Relaxed structures: HfZrV10

Biaxial strain was applied to HfZrV10 in the (001) plane. Positive strain is tensile. Indices refer to the conventional cell of the ordered crystal (C2/m). The atoms and the rest of the lattice relaxed, so that the only stress is the imposed one.

HfZrV10 (C2/m), relaxed in HSE06:
{"group": "C2/m", "cell": {"a": 9.189, "b": 6.095, "c": 6.711, "beta": 110.18}, "sites": [["Hf", "2b", 0, 0.5, 0], ["V", "4e", 0.25, 0.25, 0], ["V", "4i", 0.1652, 0.5, 0.6654], ["V", "4i", 0.1675, 0, 0.6656], ["V", "8j", 0.0941, 0.2533, 0.3765], ["Zr", "2a", 0, 0, 0]]}

HfZrV10 (C2/m), -1.6% biaxial strain in the (001) plane, relaxed in r2SCAN:
{"group": "C2/m", "cell": {"a": 8.843, "b": 6.068, "c": 6.919, "beta": 108.66}, "sites": [["Hf", "2b", 0, 0.5, 0], ["V", "4e", 0.25, 0.25, 0], ["V", "4i", 0.1649, 0.5, 0.6635], ["V", "4i", 0.1669, 0, 0.6634], ["V", "8j", 0.0919, 0.2512, 0.3679], ["Zr", "2a", 0, 0, 0]]}

HfZrV10 (C2/m), -1.6% biaxial strain in the (001) plane, relaxed in PBEsol:
{"group": "C2/m", "cell": {"a": 8.698, "b": 6.001, "c": 6.896, "beta": 108.34}, "sites": [["Hf", "2b", 0, 0.5, 0], ["V", "4e", 0.25, 0.25, 0], ["V", "4i", 0.1645, 0.5, 0.6616], ["V", "4i", 0.1663, 0, 0.6613], ["V", "8j", 0.0913, 0.251, 0.3651], ["Zr", "2a", 0, 0, 0]]}

HfZrV10 (C2/m), -1.6% biaxial strain in the (001) plane, relaxed in HSE06:
{"group": "C2/m", "cell": {"a": 9.042, "b": 5.998, "c": 6.83, "beta": 109.43}, "sites": [["Hf", "2b", 0, 0.5, 0], ["V", "4e", 0.25, 0.25, 0], ["V", "4i", 0.1653, 0.5, 0.6657], ["V", "4i", 0.1675, 0, 0.6663], ["V", "8j", 0.0945, 0.2536, 0.3776], ["Zr", "2a", 0, 0, 0]]}

HfZrV10 (C2/m), -0.8% biaxial strain in the (001) plane, relaxed in r2SCAN:
{"group": "C2/m", "cell": {"a": 8.915, "b": 6.118, "c": 6.854, "beta": 109.01}, "sites": [["Hf", "2b", 0, 0.5, 0], ["V", "4e", 0.25, 0.25, 0], ["V", "4i", 0.165, 0.5, 0.6638], ["V", "4i", 0.167, 0, 0.6636], ["V", "8j", 0.092, 0.2514, 0.3686], ["Zr", "2a", 0, 0, 0]]}

HfZrV10 (C2/m), -0.8% biaxial strain in the (001) plane, relaxed in PBEsol:
{"group": "C2/m", "cell": {"a": 8.768, "b": 6.05, "c": 6.835, "beta": 108.66}, "sites": [["Hf", "2b", 0, 0.5, 0], ["V", "4e", 0.25, 0.25, 0], ["V", "4i", 0.1646, 0.5, 0.6621], ["V", "4i", 0.1665, 0, 0.6617], ["V", "8j", 0.0914, 0.251, 0.3657], ["Zr", "2a", 0, 0, 0]]}

HfZrV10 (C2/m), -0.8% biaxial strain in the (001) plane, relaxed in HSE06:
{"group": "C2/m", "cell": {"a": 9.115, "b": 6.046, "c": 6.764, "beta": 109.82}, "sites": [["Hf", "2b", 0, 0.5, 0], ["V", "4e", 0.25, 0.25, 0], ["V", "4i", 0.1653, 0.5, 0.6655], ["V", "4i", 0.1677, 0, 0.666], ["V", "8j", 0.0943, 0.2541, 0.377], ["Zr", "2a", 0, 0, 0]]}

HfZrV10 (C2/m), +0.8% biaxial strain in the (001) plane, relaxed in r2SCAN:
{"group": "C2/m", "cell": {"a": 9.059, "b": 6.216, "c": 6.731, "beta": 109.72}, "sites": [["Hf", "2b", 0, 0.5, 0], ["V", "4e", 0.25, 0.25, 0], ["V", "4i", 0.1649, 0.5, 0.6641], ["V", "4i", 0.1672, 0, 0.6635], ["V", "8j", 0.0922, 0.2515, 0.3695], ["Zr", "2a", 0, 0, 0]]}

HfZrV10 (C2/m), +0.8% biaxial strain in the (001) plane, relaxed in PBEsol:
{"group": "C2/m", "cell": {"a": 8.91, "b": 6.147, "c": 6.707, "beta": 109.36}, "sites": [["Hf", "2b", 0, 0.5, 0], ["V", "4e", 0.25, 0.25, 0], ["V", "4i", 0.1646, 0.5, 0.6628], ["V", "4i", 0.1667, 0, 0.6621], ["V", "8j", 0.0917, 0.251, 0.3669], ["Zr", "2a", 0, 0, 0]]}

HfZrV10 (C2/m), +0.8% biaxial strain in the (001) plane, relaxed in HSE06:
{"group": "C2/m", "cell": {"a": 9.262, "b": 6.144, "c": 6.661, "beta": 110.5}, "sites": [["Hf", "2b", 0, 0.5, 0], ["V", "4e", 0.25, 0.25, 0], ["V", "4i", 0.1651, 0.5, 0.6654], ["V", "4i", 0.1673, 0, 0.6654], ["V", "8j", 0.0941, 0.2525, 0.3759], ["Zr", "2a", 0, 0, 0]]}

HfZrV10 (C2/m), +1.6% biaxial strain in the (001) plane, relaxed in r2SCAN:
{"group": "C2/m", "cell": {"a": 9.131, "b": 6.266, "c": 6.674, "beta": 110.06}, "sites": [["Hf", "2b", 0, 0.5, 0], ["V", "4e", 0.25, 0.25, 0], ["V", "4i", 0.1648, 0.5, 0.6641], ["V", "4i", 0.1672, 0, 0.6633], ["V", "8j", 0.0923, 0.2514, 0.3697], ["Zr", "2a", 0, 0, 0]]}

HfZrV10 (C2/m), +1.6% biaxial strain in the (001) plane, relaxed in PBEsol:
{"group": "C2/m", "cell": {"a": 8.98, "b": 6.196, "c": 6.645, "beta": 109.72}, "sites": [["Hf", "2b", 0, 0.5, 0], ["V", "4e", 0.25, 0.25, 0], ["V", "4i", 0.1646, 0.5, 0.6629], ["V", "4i", 0.1667, 0, 0.6621], ["V", "8j", 0.0918, 0.2509, 0.3672], ["Zr", "2a", 0, 0, 0]]}

HfZrV10 (C2/m), +1.6% biaxial strain in the (001) plane, relaxed in HSE06:
{"group": "C2/m", "cell": {"a": 9.336, "b": 6.193, "c": 6.613, "beta": 110.81}, "sites": [["Hf", "2b", 0, 0.5, 0], ["V", "4e", 0.25, 0.25, 0], ["V", "4i", 0.1648, 0.5, 0.6657], ["V", "4i", 0.1671, 0, 0.6654], ["V", "8j", 0.0942, 0.2518, 0.3753], ["Zr", "2a", 0, 0, 0]]}

HfZrV10 (C2/m), +1.6% biaxial strain in the (001) plane, other dimensions held, relaxed in r2SCAN:
{"group": "C2/m", "cell": {"a": 9.131, "b": 6.266, "c": 6.803, "beta": 109.65}, "sites": [["Hf", "2b", 0, 0.5, 0], ["V", "4e", 0.25, 0.25, 0], ["V", "4i", 0.1649, 0.5, 0.6638], ["V", "4i", 0.1672, 0, 0.6635], ["V", "8j", 0.0925, 0.2518, 0.3709], ["Zr", "2a", 0, 0, 0]]}

HfZrV10 (C2/m), +1.6% biaxial strain in the (001) plane, other dimensions held, relaxed in PBEsol:
{"group": "C2/m", "cell": {"a": 8.98, "b": 6.196, "c": 6.782, "beta": 109.29}, "sites": [["Hf", "2b", 0, 0.5, 0], ["V", "4e", 0.25, 0.25, 0], ["V", "4i", 0.1645, 0.5, 0.6625], ["V", "4i", 0.1667, 0, 0.662], ["V", "8j", 0.092, 0.2513, 0.3683], ["Zr", "2a", 0, 0, 0]]}

HfZrV10 (C2/m), +1.6% biaxial strain in the (001) plane, other dimensions held, relaxed in HSE06:
{"group": "C2/m", "cell": {"a": 9.336, "b": 6.193, "c": 6.724, "beta": 110.48}, "sites": [["Hf", "2b", 0, 0.5, 0], ["V", "4e", 0.25, 0.25, 0], ["V", "4i", 0.1652, 0.5, 0.6652], ["V", "4i", 0.1676, 0, 0.6657], ["V", "8j", 0.0943, 0.2532, 0.3774], ["Zr", "2a", 0, 0, 0]]}
